Relaxed structures: Ru2RhCo2

Films of Ru2RhCo2 with (11-20) faces were cut to different thicknesses. Each has the bulk's composition, and bare surfaces. The in-plane lattice was held at the bulk's, and all atoms relaxed.

The (11-20) surface of Ru2RhCo2 (R3m), 5.2 Å film, spin-polarized, relaxed in PBEsol:
20
Lattice="10.5362 0 0 -0.6451 4.4693 0 0 0 16.9107" pbc="T T F"
Rh 1.502 4.011 6.521
Ru 4.083 1.381 6.643
Ru 8.359 0.438 6.656
Co 10.188 2.207 6.739
Co 5.875 3.133 6.734
Rh 1.819 1.764 7.741
Ru 8.044 2.675 7.735
Ru 3.728 3.62 7.714
Co 6.199 0.911 7.759
Co 9.873 4.44 7.763
Co 10.195 2.206 9.147
Ru 8.367 0.441 9.176
Ru 4.05 1.385 9.197
Co 5.876 3.146 9.152
Rh 1.496 3.998 9.169
Co 6.197 0.898 10.177
Co 9.865 4.442 10.172
Ru 8.037 2.673 10.255
Ru 3.76 3.616 10.268
Rh 1.824 1.777 10.39

The (11-20) surface of Ru2RhCo2 (R3m), 6.5 Å film, spin-polarized, relaxed in PBEsol:
25
Lattice="10.5362 0 0 -0.6451 4.4693 0 0 0 18.2142" pbc="T T F"
Rh 1.467 4.005 6.533
Ru 8.355 0.44 6.634
Ru 4.098 1.373 6.606
Co 10.18 2.22 6.735
Co 5.886 3.127 6.734
Rh 1.831 1.762 7.728
Ru 3.743 3.612 7.731
Co 6.201 0.917 7.816
Ru 8.044 2.675 7.753
Co 9.849 4.464 7.808
Ru 8.387 0.446 9.107
Ru 4.096 1.362 9.107
Co 10.199 2.194 9.107
Co 5.861 3.137 9.107
Rh 1.481 4.007 9.107
Co 6.201 0.917 10.398
Co 9.849 4.464 10.407
Rh 1.831 1.762 10.486
Ru 8.044 2.675 10.461
Ru 3.743 3.612 10.483
Co 10.18 2.22 11.48
Co 5.886 3.127 11.48
Ru 8.355 0.44 11.58
Ru 4.098 1.373 11.608
Rh 1.467 4.005 11.682

The (11-20) surface of Ru2RhCo2 (R3m), 7.8 Å film, spin-polarized, relaxed in PBEsol:
30
Lattice="10.5362 0 0 -0.6451 4.4693 0 0 0 19.5178" pbc="T T F"
Rh 1.47 4.011 6.515
Ru 4.101 1.371 6.625
Ru 8.359 0.447 6.654
Co 5.889 3.125 6.748
Co 10.191 2.217 6.762
Ru 8.045 2.674 7.73
Ru 3.732 3.604 7.704
Co 6.207 0.913 7.808
Rh 1.83 1.767 7.762
Co 9.844 4.462 7.806
Ru 8.371 0.449 9.136
Ru 4.093 1.363 9.135
Co 10.179 2.209 9.141
Co 5.872 3.138 9.133
Rh 1.483 4.004 9.075
Co 6.194 0.904 10.385
Rh 1.805 1.769 10.442
Ru 8.048 2.684 10.381
Ru 3.77 3.597 10.382
Co 9.856 4.444 10.377
Co 10.166 2.227 11.712
Co 5.885 3.147 11.709
Ru 8.367 0.439 11.788
Ru 4.054 1.37 11.814
Rh 1.507 4.002 11.756
Co 6.212 0.891 12.77
Co 9.868 4.451 12.756
Ru 8.037 2.682 12.864
Ru 3.778 3.606 12.893
Rh 1.793 1.776 13.003
